Relaxed structures from a DFT study of Mo on W's site in WSe2 (P63/mmc)

They can include metastable forms and reference structures, such as a clean host or a free molecule. Learned potentials proposed many of the starting structures, and made any amorphous part.

A periodic cell (MoSe36W17), relaxed in r2SCAN+rVV10:
54
Lattice="9.9001 0 0 4.95 8.5737 0 0 0 13.1509" pbc="T T T"
Se 1.651 0.939 1.629
Se 4.95 0.939 1.627
Se 8.248 0.94 1.626
Se 3.3 3.797 1.629
Se 6.603 3.798 1.629
Se 9.902 3.797 1.634
Se 4.95 6.657 1.63
Se 8.252 6.656 1.626
Se 11.549 6.656 1.627
W 3.292 1.883 3.287
W 6.596 1.884 3.287
Mo 9.894 1.887 3.286
W 4.944 4.744 3.288
W 8.248 4.748 3.288
W 11.542 4.745 3.288
W 6.598 7.604 3.287
W 9.894 7.602 3.288
W 13.191 7.605 3.287
Se 1.65 0.939 4.945
Se 4.95 0.939 4.947
Se 8.249 0.941 4.947
Se 3.3 3.796 4.947
Se 6.603 3.797 4.946
Se 9.902 3.799 4.945
Se 4.95 6.657 4.945
Se 8.252 6.656 4.95
Se 11.549 6.656 4.948
Se 3.297 1.889 8.203
Se 6.597 1.89 8.203
Se 9.897 1.889 8.203
Se 4.947 4.747 8.203
Se 8.247 4.748 8.203
Se 11.547 4.747 8.203
Se 6.597 7.605 8.203
Se 9.897 7.605 8.204
Se 13.197 7.606 8.203
W 1.653 0.943 9.863
W 4.954 0.943 9.863
W 8.254 0.943 9.863
W 3.304 3.8 9.863
W 6.604 3.8 9.863
W 9.904 3.8 9.863
W 4.954 6.659 9.863
W 8.254 6.659 9.863
W 11.554 6.658 9.863
Se 3.297 1.889 11.523
Se 6.597 1.889 11.524
Se 9.897 1.889 11.524
Se 4.947 4.747 11.523
Se 8.248 4.747 11.524
Se 11.547 4.747 11.523
Se 6.597 7.605 11.524
Se 9.897 7.605 11.523
Se 13.197 7.605 11.524

A periodic cell (MoSe76W37), relaxed in r2SCAN+rVV10:
114
Lattice="-11.5501 -8.5737 0 -13.2001 5.7158 0 -6.6001 0 -13.1509" pbc="T T T"
Se -16.497 -7.623 -11.529
Se -24.748 -4.764 -11.529
Se -21.447 -4.765 -11.527
Se -18.15 -4.76 -11.529
Se -14.854 -4.765 -11.527
Se -26.398 -1.907 -11.529
Se -23.099 -1.906 -11.529
Se -19.801 -1.903 -11.529
Se -16.502 -1.903 -11.529
Se -13.203 -1.907 -11.529
Se -9.904 -1.907 -11.529
Se -24.752 0.951 -11.529
Se -21.451 0.954 -11.529
Se -18.152 0.955 -11.529
Se -14.851 0.952 -11.529
Se -11.553 0.95 -11.529
Se -8.254 0.951 -11.528
Se -19.801 3.814 -11.527
Se -16.498 3.81 -11.529
Mo -18.15 -6.668 -9.863
W -14.849 -6.672 -9.863
W -26.397 -3.811 -9.863
W -23.098 -3.811 -9.863
W -19.796 -3.807 -9.863
W -16.503 -3.807 -9.863
W -13.201 -3.811 -9.863
W -24.748 -0.953 -9.863
W -21.45 -0.95 -9.863
W -14.85 -0.951 -9.863
W -11.552 -0.954 -9.863
W -8.255 -0.95 -9.863
W -18.151 -0.949 -9.863
W -23.101 1.905 -9.863
W -19.8 1.908 -9.863
W -16.5 1.906 -9.863
W -13.201 1.906 -9.863
W -9.901 1.901 -9.863
W -18.146 4.766 -9.863
Se -16.497 -7.623 -8.198
Se -21.447 -4.765 -8.2
Se -18.15 -4.76 -8.198
Se -14.853 -4.765 -8.2
Se -11.552 -4.765 -8.198
Se -26.398 -1.907 -8.198
Se -23.099 -1.906 -8.198
Se -19.8 -1.903 -8.198
Se -16.501 -1.902 -8.198
Se -13.202 -1.907 -8.198
Se -9.903 -1.907 -8.198
Se -21.451 0.954 -8.198
Se -18.151 0.955 -8.198
Se -14.851 0.953 -8.198
Se -11.553 0.95 -8.198
Se -8.254 0.951 -8.199
Se -19.801 3.814 -8.2
Se -16.498 3.81 -8.198
Se -13.198 3.81 -8.198
Se -18.15 -6.668 -4.953
Se -14.85 -6.668 -4.953
Se -11.55 -6.668 -4.953
Se -23.1 -3.81 -4.953
Se -19.8 -3.81 -4.953
Se -16.5 -3.81 -4.953
Se -13.2 -3.81 -4.953
Se -9.9 -3.81 -4.953
Se -21.45 -0.952 -4.953
Se -18.149 -0.952 -4.953
Se -14.849 -0.952 -4.953
Se -11.55 -0.952 -4.953
Se -8.25 -0.952 -4.953
Se -4.95 -0.952 -4.953
Se -19.8 1.906 -4.953
Se -16.5 1.906 -4.953
Se -13.2 1.906 -4.953
Se -9.9 1.906 -4.953
Se -14.85 4.764 -4.952
W -13.2 -7.621 -3.287
W -21.45 -4.763 -3.288
W -18.15 -4.764 -3.288
W -14.85 -4.763 -3.288
W -11.55 -4.764 -3.288
W -8.25 -4.764 -3.288
W -23.1 -1.906 -3.288
W -19.8 -1.906 -3.288
W -16.5 -1.906 -3.288
W -13.2 -1.906 -3.288
W -9.9 -1.906 -3.288
W -6.6 -1.906 -3.288
W -18.15 0.952 -3.288
W -14.85 0.952 -3.288
W -11.55 0.952 -3.288
W -8.25 0.952 -3.288
W -4.95 0.952 -3.288
W -16.5 3.81 -3.288
W -13.2 3.81 -3.288
Se -14.849 -6.668 -1.623
Se -11.549 -6.668 -1.622
Se -23.099 -3.81 -1.623
Se -19.799 -3.81 -1.623
Se -16.499 -3.81 -1.623
Se -13.199 -3.81 -1.622
Se -9.899 -3.81 -1.623
Se -6.599 -3.81 -1.623
Se -21.449 -0.952 -1.623
Se -18.149 -0.952 -1.623
Se -14.849 -0.952 -1.623
Se -11.549 -0.952 -1.623
Se -8.249 -0.952 -1.623
Se -4.95 -0.952 -1.623
Se -16.499 1.906 -1.623
Se -13.2 1.906 -1.622
Se -9.899 1.906 -1.623
Se -6.599 1.906 -1.623
Se -14.849 4.764 -1.622

A periodic cell (MoSe36W17), relaxed in HSE06:
54
Lattice="9.9001 0 0 4.95 8.5737 0 0 0 13.1509" pbc="T T T"
Se 1.65 0.939 1.638
Se 4.949 0.939 1.637
Se 8.247 0.94 1.636
Se 3.299 3.797 1.638
Se 6.602 3.797 1.639
Se 9.901 3.796 1.643
Se 4.949 6.656 1.639
Se 8.251 6.656 1.635
Se 11.548 6.655 1.637
W 3.293 1.884 3.287
W 6.596 1.885 3.287
Mo 9.895 1.887 3.286
W 4.945 4.745 3.288
W 8.249 4.748 3.288
W 11.542 4.746 3.288
W 6.599 7.604 3.287
W 9.895 7.603 3.288
W 13.191 7.606 3.287
Se 1.649 0.939 4.935
Se 4.949 0.938 4.938
Se 8.248 0.94 4.938
Se 3.299 3.796 4.937
Se 6.602 3.796 4.937
Se 9.901 3.798 4.936
Se 4.949 6.656 4.936
Se 8.251 6.656 4.94
Se 11.548 6.655 4.939
Se 3.298 1.89 8.213
Se 6.598 1.89 8.213
Se 9.898 1.89 8.213
Se 4.948 4.748 8.213
Se 8.248 4.748 8.213
Se 11.548 4.748 8.213
Se 6.598 7.606 8.213
Se 9.898 7.606 8.213
Se 13.198 7.606 8.213
W 1.653 0.942 9.863
W 4.953 0.942 9.863
W 8.253 0.942 9.863
W 3.303 3.8 9.863
W 6.603 3.8 9.863
W 9.903 3.8 9.863
W 4.953 6.658 9.863
W 8.253 6.658 9.863
W 11.553 6.658 9.863
Se 3.298 1.89 11.514
Se 6.598 1.89 11.514
Se 9.898 1.89 11.514
Se 4.948 4.748 11.514
Se 8.248 4.748 11.514
Se 11.548 4.748 11.514
Se 6.598 7.606 11.514
Se 9.898 7.605 11.514
Se 13.198 7.606 11.514

A periodic cell (MoSe36W17), relaxed in DD-RSH-CAM:
54
Lattice="9.9001 0 0 4.95 8.5737 0 0 0 13.1509" pbc="T T T"
Se 1.65 0.939 1.638
Se 4.949 0.939 1.637
Se 8.247 0.94 1.635
Se 3.299 3.797 1.638
Se 6.602 3.797 1.639
Se 9.901 3.796 1.643
Se 4.949 6.657 1.639
Se 8.251 6.656 1.635
Se 11.548 6.655 1.636
W 3.293 1.884 3.287
W 6.597 1.885 3.287
Mo 9.895 1.887 3.286
W 4.946 4.745 3.288
W 8.249 4.748 3.288
W 11.543 4.746 3.288
W 6.599 7.604 3.287
W 9.895 7.603 3.288
W 13.192 7.606 3.287
Se 1.649 0.939 4.936
Se 4.95 0.938 4.938
Se 8.248 0.94 4.938
Se 3.3 3.796 4.937
Se 6.602 3.797 4.937
Se 9.901 3.798 4.936
Se 4.95 6.656 4.936
Se 8.251 6.656 4.941
Se 11.549 6.655 4.939
Se 3.298 1.89 8.213
Se 6.598 1.89 8.213
Se 9.898 1.89 8.212
Se 4.948 4.748 8.213
Se 8.248 4.748 8.213
Se 11.548 4.748 8.212
Se 6.598 7.606 8.213
Se 9.898 7.606 8.213
Se 13.198 7.606 8.212
W 1.653 0.942 9.863
W 4.952 0.942 9.863
W 8.253 0.942 9.863
W 3.303 3.8 9.863
W 6.603 3.8 9.863
W 9.903 3.8 9.863
W 4.953 6.658 9.863
W 8.253 6.658 9.863
W 11.553 6.658 9.863
Se 3.298 1.889 11.514
Se 6.598 1.889 11.514
Se 9.898 1.889 11.514
Se 4.948 4.747 11.514
Se 8.248 4.747 11.514
Se 11.548 4.747 11.514
Se 6.598 7.605 11.514
Se 9.898 7.605 11.514
Se 13.198 7.605 11.514
